Relaxed structures: MoAl

The outermost plane of Al on both faces of a (100) film of MoAl was replaced by Si, Ti or Pt. The film has 10 atoms in its cell. They relaxed, at the in-plane lattice that an earlier step gave it.

A (100) film of MoAl, about 8 Å thick, relaxed in PBEsol:
10
Lattice="3.1989 0 0 0 5.879 0 0 0 19.399" pbc="T T F"
Al 1.599 3.558 6.429
Mo 1.599 0.659 6.648
Mo 0 5.232 8.029
Al 0 2.238 8.122
Mo 1.599 0.749 9.699
Al 1.599 3.767 9.699
Al 0 2.238 11.276
Mo 0 5.232 11.37
Mo 1.599 0.659 12.751
Al 1.599 3.558 12.97

A (100) film of MoAl, about 8 Å thick, with Si for the outermost Al, relaxed in PBEsol:
10
Lattice="3.1989 0 0 0 5.879 0 0 0 19.5416" pbc="T T F"
Mo 1.599 0.825 6.772
Si 1.599 3.485 6.766
Mo 0 5.184 8.033
Al 0 2.205 8.316
Mo 1.599 0.668 9.771
Al 1.599 3.825 9.771
Al 0 2.205 11.226
Mo 0 5.184 11.508
Mo 1.599 0.825 12.77
Si 1.599 3.485 12.775

A (100) film of MoAl, about 8 Å thick, with Ti for the outermost Al, relaxed in PBEsol:
10
Lattice="3.1989 0 0 0 5.879 0 0 0 19.5416" pbc="T T F"
Ti 1.599 3.89 6.548
Mo 1.599 0.519 6.635
Al 0 2.182 8.093
Mo 0 5.168 8.208
Mo 1.599 0.748 9.771
Al 1.599 3.625 9.771
Mo 0 5.168 11.334
Al 0 2.182 11.449
Mo 1.599 0.519 12.907
Ti 1.599 3.89 12.993

A (100) film of MoAl, about 8 Å thick, with Pt for the outermost Al, relaxed in PBEsol:
10
Lattice="3.1989 0 0 0 5.879 0 0 0 19.5416" pbc="T T F"
Mo 1.599 0.562 6.67
Pt 1.599 3.518 6.829
Al 0 2.22 8.131
Mo 0 5.34 8.085
Mo 1.599 0.86 9.771
Al 1.599 3.753 9.771
Al 0 2.22 11.41
Mo 0 5.34 11.456
Pt 1.599 3.518 12.713
Mo 1.599 0.562 12.872
